Crystal record: Cs2Rb4Au6Sb3As (Pm)

This crystal was modelled from CsK2Au3Sb2 (R-3m) by replacing K by Rb, then replacing 25% of the Sb by As in an ordered pattern.

GPAW relaxed the cell in PBEsol, with GPAW's PBE PAW data sets, plane waves to 550 eV, Gaussian smearing of 0.02 eV. That geometry also served for the hybrid HSE06 (VASP).

Computing times, on virtual CPUs of a shared Intel Xeon server
Method | k-points | One run
PBEsol (GPAW) | 4×4×3 | 5 min on 8 CPUs
r2SCAN (VASP) | 4×4×3 | not given
r2SCAN0 (VASP) | 2×2×2 | not given
HSE06 (VASP) | 2×2×2 | not given
One run is the wall time to compute the 16-atom cell from scratch, at fixed geometry with those k-points, plus any analysis of its bands, orbitals and charges, which differs between methods.

Spin-orbit coupling is left out of the properties listed below, though the crystal holds Sb. Optical values are for the mean permittivity over polarisations, from direct transitions, broadened by 0.1 eV or more, and lack excitons, local fields and phonons. They have a k-mesh of their own (6×6×4), which can leave them a few per cent off. For HSE06 they come from the transitions of PBEsol, all moved by the difference between the direct gaps, which can jump by a few tenths of an eV where that gap changes its k-point or its bands. The onset of absorption is not the band gap. In tests on known crystals, it was typically 23% too low in PBEsol and 8% too low in r2SCAN, but 9% too high with the hybrid HSE06.

data_Cs2Rb4Au6Sb3As
_symmetry_space_group_name_H-M 'Pm'
_symmetry_Int_Tables_number 6
_cell_length_a 8.086
_cell_length_b 6.438
_cell_length_c 10.348
_cell_angle_alpha 90
_cell_angle_beta 107.1
_cell_angle_gamma 90
loop_
_atom_site_label
_atom_site_fract_x
_atom_site_fract_y
_atom_site_fract_z
Rb1 0.8266 0 0.5871
Rb2 0.3419 0.5 0.0797
Rb3 0.1627 0 0.426
Rb4 0.6613 0.5 0.9112
As1 0.5046 0 0.7551
Sb1 0.0079 0.5 0.2396
Sb2 0.4904 0 0.2526
Sb3 0.0032 0.5 0.7501
Cs1 0.9972 0 0.001
Cs2 0.4932 0.5 0.5019
Au1 0.5027 0 0.9977
Au2 0.9906 0.5 0.4925
Au3 0.2582 0.2397 0.7533
Au4 0.7506 0.2491 0.2493

Method | Band gap (eV) | Formation energy (eV/atom) | Volume per atom (Å³) | Onset of strong absorption (10 per μm), in eV
PBEsol | 1.00 | −0.450 | 32.18 | 1.69
HSE06 | 1.54 | n/a | n/a | 2.20

In PBEsol the gap is indirect; the valence edge is mainly Sb p and Au d. r2SCAN0 typically makes a semiconductor's gap 0.7 eV too wide. The hybrid r2SCAN0 in the program VASP disagrees on the band gap, giving 2.30 eV.

At 0 K, the machine-learned potential PET-MAD-S 1.6 finds no imaginary vibration in a supercell of 64 atoms.